Relaxed structures: CsPbClI2

In CsPbClI2, every Pb atom was replaced by Ge, Sn or Ba. Each began in the structure of CsPbClI2, and the atoms and the lattice relaxed within its symmetry.

CsPbClI2 (Pmmm), unstable to distortion according to a learned potential, relaxed in PBEsol (GPAW):
{"group": "Pmmm", "cell": {"a": 4.548, "b": 5.544, "c": 8.362}, "sites": [["Cl", "1f", 0.5, 0.5, 0], ["Cs", "1h", 0.5, 0.5, 0.5], ["I", "2q", 0, 0, 0.2733], ["Pb", "1b", 0.5, 0, 0]]}

CsGeClI2 (Pmmm), unstable to distortion according to a learned potential, relaxed in PBEsol (GPAW):
{"group": "Pmmm", "cell": {"a": 4.367, "b": 5.156, "c": 8.029}, "sites": [["Cl", "1f", 0.5, 0.5, 0], ["Cs", "1h", 0.5, 0.5, 0.5], ["Ge", "1b", 0.5, 0, 0], ["I", "2q", 0, 0, 0.2574]]}

CsSnClI2 (Pmmm), unstable to distortion according to a learned potential, relaxed in PBEsol (GPAW):
{"group": "Pmmm", "cell": {"a": 4.514, "b": 5.433, "c": 8.283}, "sites": [["Cl", "1f", 0.5, 0.5, 0], ["Cs", "1h", 0.5, 0.5, 0.5], ["I", "2q", 0, 0, 0.2702], ["Sn", "1b", 0.5, 0, 0]]}

CsBaClI2 (Pmmm), held on the lattice of CsPbClI2, relaxed in PBEsol (GPAW):
{"group": "Pmmm", "cell": {"a": 4.548, "b": 5.544, "c": 8.362}, "sites": [["Ba", "1b", 0.5, 0, 0], ["Cl", "1f", 0.5, 0.5, 0], ["Cs", "1h", 0.5, 0.5, 0.5], ["I", "2q", 0, 0, 0.2883]]}
